Relaxed structures: KP2BiSe6

One point defect at a time was put into KP2BiSe6: Se vacancy (site 6 of 6); Se-on-Bi antisite. The perfect cell has 40 atoms. Its lattice was held, and the atoms relaxed.

KP2BiSe6 (P21), relaxed in r2SCAN+rVV10:
{"group": "P2_1", "cell": {"a": 6.931, "b": 7.644, "c": 10.206, "beta": 91.35}, "sites": [["Bi", "2a", 0.291, 0.2647, 0.98], ["K", "2a", 0.1955, 0.5036, 0.497], ["P", "2a", 0.1901, 0.7929, 0.8216], ["P", "2a", 0.3015, 0.0133, 0.6974], ["Se", "2a", 0.0777, 0.198, 0.2649], ["Se", "2a", 0.0853, 0.2182, 0.7262], ["Se", "2a", 0.1467, 0.9138, 0.0179], ["Se", "2a", 0.3351, 0.9242, 0.502], ["Se", "2a", 0.4262, 0.5983, 0.8227], ["Se", "2a", 0.4372, 0.6037, 0.1905]]}

A neutral Se vacancy (site 6 of 6) in KP2BiSe6 (P21), 40-atom cell, relaxed in HSE06:
39
Lattice="-7.0307 7.9288 0.027 -7.0307 -7.9288 0.027 6.7169 0 10.4114" pbc="T T T"
Bi -2.017 1.957 0.231
Se -5.894 3.158 0.203
Se -6.007 -4.506 0.328
Se -9.963 -3.166 1.764
Se -3.029 -3.064 1.799
P -1.412 -1.575 1.815
P -8.498 -1.483 1.822
Se -3.911 0.814 1.985
Se -6.591 -2.152 2.633
Se -8.23 1.736 2.687
Se -6.595 5.565 2.657
Se -0.614 1.653 2.806
P -9.667 0.027 2.989
P -2.136 0.111 3.113
Se -9.336 -0.59 5.063
Se -2.441 -0.579 5.095
K -1.554 4.05 5.102
K -1.504 -3.97 5.21
K 1.432 -0.097 5.225
K -5.939 0.019 5.235
Se -4.894 -4.505 5.356
Se -4.868 3.256 5.492
P -5.164 -3.855 7.356
P -5.155 4.034 7.452
Se 0.382 -2.326 7.638
Se -6.697 -2.339 7.707
Se -0.671 1.607 7.672
Se -0.711 -6.287 7.896
Se -3.401 -3.189 8.508
Se 2.778 0.837 8.585
P 1.181 2.324 8.557
Se -3.382 4.755 8.55
P -5.931 2.414 8.817
Se -4.365 0.862 9.067
Se 5.662 -0.651 10.235
Se -1.436 -0.64 10.183
Bi -5.288 -2.118 10.292
Bi 1.759 -1.975 10.315
Bi -2.052 2.098 10.349

A neutral Se vacancy (site 6 of 6) in KP2BiSe6 (P21), 40-atom cell, relaxed in PBEsol:
39
Lattice="-6.8741 7.5263 0.0303 -6.8741 -7.5263 0.0303 6.5616 0 10.2474" pbc="T T T"
Bi -1.94 2.112 0.236
Se -5.802 2.995 0.23
Se -5.904 -4.351 0.311
Se -3.032 -3.067 1.785
P -1.357 -1.61 1.807
Se -2.973 4.456 1.806
P -8.271 -1.473 1.871
Se -3.911 0.8 1.938
Se -6.377 -2.224 2.686
Se -7.738 1.68 2.714
Se -6.371 5.169 2.686
Se -0.592 1.623 2.779
P -9.355 0.129 3.006
P -2.13 0.077 3.081
Se -2.402 -0.582 5.093
Se -9.12 -0.515 5.095
K 1.375 -0.11 5.109
K -5.734 0.012 5.085
K -1.553 3.791 5.108
Se -4.796 -4.285 5.196
K -1.494 -3.83 5.184
Se -4.798 3.17 5.281
P -5.022 -3.661 7.221
P -5.042 3.864 7.291
Se -6.562 -2.115 7.538
Se 0.303 -2.113 7.527
Se -0.787 1.448 7.539
Se -0.783 -6.098 7.656
Se -3.26 -2.97 8.404
Se 2.738 0.677 8.422
P 1.097 2.132 8.4
Se -3.257 4.607 8.394
P -5.845 2.204 8.597
Se -4.188 0.72 8.76
Se 5.554 -0.673 10.049
Bi -5.298 -1.763 10.087
Se -1.341 -0.642 10.055
Bi 1.612 -1.669 10.161
Bi -2.012 2.217 10.28

A neutral Se vacancy (site 6 of 6) in KP2BiSe6 (P21), 40-atom cell, relaxed in r2SCAN:
39
Lattice="-7.0208 7.8519 0.0061 -7.0208 -7.8519 0.0061 6.7381 0 10.314" pbc="T T T"
Bi -8.651 2.132 0.041
Se -5.949 3.17 0.172
Se -5.958 -4.578 0.29
Bi -1.98 2.091 0.335
Se -9.988 -3.136 1.732
Se -2.988 -3.091 1.782
P -1.375 -1.585 1.834
P -8.445 -1.524 1.82
Se -3.932 0.831 1.985
Se -6.555 -2.231 2.653
Se -8.031 1.685 2.744
Se -6.559 5.517 2.694
Se -0.636 1.654 2.868
P -9.584 0.045 2.982
P -2.174 0.092 3.134
Se -9.353 -0.596 5.061
Se -2.501 -0.604 5.11
K -5.913 0.051 5.115
K -1.582 4.011 5.073
Se -4.859 -4.479 5.205
K -1.503 -3.913 5.167
K 1.42 -0.074 5.204
Se -4.838 3.243 5.306
P -5.125 -3.824 7.202
P -5.106 3.972 7.287
Se -6.679 -2.28 7.508
Se 0.392 -2.327 7.541
Se -0.694 1.591 7.551
Se -0.72 -6.264 7.712
Se -3.38 -3.089 8.355
P 1.169 2.282 8.437
Se -3.331 4.706 8.388
Se 2.783 0.824 8.504
P -5.913 2.302 8.612
Se -4.305 0.771 8.788
Bi -5.355 -1.85 10
Se -1.329 -0.649 10.092
Bi 1.757 -1.961 10.184
Se 5.705 -0.632 10.155

A neutral Se vacancy (site 6 of 6) in KP2BiSe6 (P21), 40-atom cell, relaxed in r2SCAN+rVV10:
39
Lattice="-6.9314 7.6444 -0.0098 -6.9314 -7.6444 -0.0098 6.6758 0 10.2122" pbc="T T T"
Bi -8.571 2.194 0.09
Se -5.893 -4.478 0.249
Se -5.877 3.081 0.162
Bi -1.926 2.15 0.349
Se -2.993 -3.069 1.763
P -1.346 -1.599 1.83
P -8.33 -1.508 1.833
Se -2.974 4.555 1.777
Se -3.919 0.82 1.961
Se -6.456 -2.234 2.671
Se -7.833 1.659 2.735
Se -6.449 5.312 2.701
Se -0.618 1.623 2.852
P -9.45 0.085 2.965
P -2.167 0.07 3.112
Se -9.261 -0.565 5.045
K -5.8 0.052 5.013
Se -4.749 -4.392 5.086
K -1.476 -3.83 5.143
Se -2.491 -0.614 5.095
K 1.379 -0.068 5.109
K -1.535 3.89 5.071
Se -4.747 3.188 5.16
P -5.002 -3.745 7.089
P -5.008 3.892 7.151
Se -6.549 -2.189 7.376
Se 0.383 -2.214 7.436
Se -0.716 1.514 7.444
Se -0.71 -6.151 7.546
Se -3.259 -3.014 8.252
P 1.151 2.178 8.323
Se -3.241 4.642 8.257
Se 2.777 0.73 8.389
P -5.83 2.222 8.444
Se -4.185 0.733 8.579
Bi -5.285 -1.711 9.856
Bi 1.702 -1.777 10.029
Se 5.675 -0.651 10.049
Se -1.28 -0.648 10.002

A neutral Se-on-Bi antisite in KP2BiSe6 (P21), 40-atom cell, spin-polarized, relaxed in HSE06:
40
Lattice="-7.0307 7.9288 0.027 -7.0307 -7.9288 0.027 6.7169 0 10.4114" pbc="T T T"
Bi -2.119 1.732 0.108
Bi -9.213 1.998 0.148
Se -5.973 -4.577 0.212
Se -6.002 3.182 0.252
Se -10.014 -3.036 1.678
Se -3.029 -3.109 1.812
P -8.397 -1.428 1.793
P -1.397 -1.606 1.866
Se -4.001 0.706 1.929
Se -11.002 0.834 1.982
Se -6.677 -2.329 2.704
Se -7.703 1.737 2.838
Se -0.765 1.698 2.808
Se -6.66 5.55 2.807
P -2.217 0.093 3.096
P -9.22 0.202 3.102
K -1.466 -3.89 5.149
Se -9.516 -0.586 5.053
Se -2.528 -0.559 5.095
K 1.167 0.006 5.195
K -5.872 0.044 5.306
K -1.491 3.976 5.31
Se -4.893 3.43 5.384
Se -4.784 -4.602 5.486
P -5.275 -3.879 7.422
P -5.211 4.138 7.363
Se 0.335 -2.228 7.631
Se -6.666 -2.289 7.66
Se -0.77 -6.226 7.782
Se -0.785 1.627 7.769
Se -3.404 4.788 8.486
Se -3.382 -3.297 8.552
Se 2.656 0.796 8.562
Se -4.365 0.936 8.632
P -5.942 2.449 8.646
P 1.058 2.322 8.673
Se -1.334 -0.54 10.214
Se -4.612 -2.267 10.294
Bi 1.837 -2.025 10.28
Se 5.71 -0.732 10.259

A neutral Se-on-Bi antisite in KP2BiSe6 (P21), 40-atom cell, spin-polarized, relaxed in PBEsol (doubtful):
40
Lattice="-6.8741 7.5263 0.0303 -6.8741 -7.5263 0.0303 6.5616 0 10.2474" pbc="T T T"
Bi -1.944 1.825 0.07
Se -5.852 -4.436 0.227
Bi -8.789 2.103 0.181
Se -5.949 3.136 0.272
Se -9.906 -3.006 1.663
Se -3.025 -3.064 1.808
P -8.149 -1.558 1.835
P -1.325 -1.604 1.877
Se -10.832 0.66 1.855
Se -3.98 0.755 1.869
Se -6.416 -2.413 2.789
Se -7.597 1.71 2.837
Se -0.74 1.735 2.782
Se -6.49 5.099 2.918
P -9.061 0.088 3.076
P -2.199 0.109 3.069
Se -9.336 -0.607 5.077
Se -2.473 -0.49 5.104
K -5.726 -0.02 5.123
K 1.145 0.014 5.067
K -1.538 -3.726 5.204
Se -4.807 3.204 5.216
Se -4.771 -4.299 5.305
K -1.54 3.727 5.263
P -5.059 3.881 7.23
P -5.229 -3.569 7.272
Se 0.32 -2.075 7.508
Se -6.688 -2.027 7.495
Se -0.833 -6.054 7.609
Se -0.853 1.458 7.631
Se -3.306 -2.941 8.333
Se -4.164 0.713 8.391
Se 2.636 0.736 8.395
Se -3.241 4.563 8.365
P -5.819 2.178 8.496
P 0.98 2.235 8.537
Bi 1.754 -1.703 10.107
Se -4.292 -1.603 10.13
Se 5.676 -0.735 10.108
Se -1.189 -0.604 10.097

A neutral Se-on-Bi antisite in KP2BiSe6 (P21), 40-atom cell, spin-polarized, relaxed in r2SCAN:
40
Lattice="-7.0208 7.8519 0.0061 -7.0208 -7.8519 0.0061 6.7381 0 10.314" pbc="T T T"
Bi -2.094 1.75 0.081
Bi -9.176 2.01 0.142
Se -5.983 -4.54 0.185
Se -6.051 3.131 0.222
Se -10.017 -3.045 1.674
Se -3.022 -3.105 1.801
P -8.363 -1.449 1.809
P -1.373 -1.606 1.863
Se -4.011 0.722 1.926
Se -11.006 0.825 1.976
Se -6.658 -2.352 2.745
Se -7.702 1.734 2.844
Se -0.766 1.715 2.814
Se -6.63 5.474 2.794
P -2.219 0.101 3.098
P -9.224 0.192 3.109
K -1.467 -3.839 5.132
Se -9.519 -0.59 5.064
Se -2.526 -0.558 5.098
K 1.194 0.044 5.097
K -5.832 0.049 5.194
Se -4.851 3.373 5.226
Se -4.751 -4.538 5.333
K -1.508 3.944 5.264
P -5.159 4.091 7.205
P -5.256 -3.817 7.27
Se -6.661 -2.239 7.506
Se 0.379 -2.187 7.492
Se -0.749 -6.19 7.637
Se -0.758 1.564 7.608
Se -3.341 4.752 8.33
Se -3.345 -3.216 8.401
Se 2.693 0.779 8.433
Se -4.325 0.887 8.499
P 1.061 2.287 8.547
P -5.907 2.396 8.502
Bi 1.869 -1.958 10.142
Se -1.265 -0.566 10.126
Se -4.546 -2.189 10.185
Se 5.773 -0.727 10.157

A neutral Se-on-Bi antisite in KP2BiSe6 (P21), 40-atom cell, spin-polarized, relaxed in r2SCAN+rVV10:
40
Lattice="-6.9314 7.6444 -0.0098 -6.9314 -7.6444 -0.0098 6.6758 0 10.2122" pbc="T T T"
Bi -2.008 1.781 0.068
Bi -9.036 2.047 0.143
Se -5.924 -4.452 0.162
Se -6.003 3.077 0.203
Se -9.94 -3.031 1.664
Se -3.016 -3.058 1.797
P -8.251 -1.475 1.808
P -1.339 -1.591 1.855
Se -3.989 0.742 1.898
Se -10.911 0.802 1.937
Se -6.544 -2.359 2.759
Se -7.61 1.709 2.803
Se -0.755 1.725 2.798
Se -6.511 5.286 2.788
P -2.205 0.104 3.078
P -9.134 0.165 3.081
Se -9.42 -0.59 5.048
K 1.187 0.057 5.011
K -1.442 -3.749 5.108
Se -2.499 -0.546 5.085
K -5.743 0.035 5.067
Se -4.748 3.263 5.099
Se -4.661 -4.405 5.204
K -1.49 3.838 5.236
P -5.162 -3.688 7.146
P -5.045 3.969 7.086
Se -6.577 -2.124 7.389
Se 0.396 -2.102 7.388
Se -0.745 -6.075 7.502
Se -0.751 1.484 7.489
Se -3.238 4.647 8.223
Se -3.253 -3.073 8.285
Se 2.714 0.734 8.322
Se -4.207 0.798 8.352
P 1.059 2.22 8.431
P -5.807 2.28 8.366
Bi 1.828 -1.802 10.006
Se -1.204 -0.594 10.026
Se -4.455 -2.042 10.073
Se 5.769 -0.72 10.057
